Relaxed structures: MnRhGe

In MnRhGe, every Mn atom was replaced by Fe or Hf. Each began in the structure of MnRhGe, and the atoms and the lattice relaxed within its symmetry.

MnRhGe (P-62m), spin-polarized, unstable to distortion according to a learned potential, relaxed in PBEsol (Quantum ESPRESSO):
{"group": "P-62m", "cell": {"a": 6.473, "c": 3.538}, "sites": [["Ge", "1b", 0, 0, 0.5], ["Ge", "2c", "1/3", "2/3", 0], ["Mn", "3g", 0, 0.5929, 0.5], ["Rh", "3f", 0, 0.2584, 0]]}

HfRhGe (P-62m), unstable to distortion according to a learned potential, relaxed in PBEsol (Quantum ESPRESSO):
{"group": "P-62m", "cell": {"a": 6.54, "c": 3.891}, "sites": [["Ge", "1b", 0, 0, 0.5], ["Ge", "2c", "1/3", "2/3", 0], ["Hf", "3g", 0, 0.5754, 0.5], ["Rh", "3f", 0, 0.2473, 0]]}
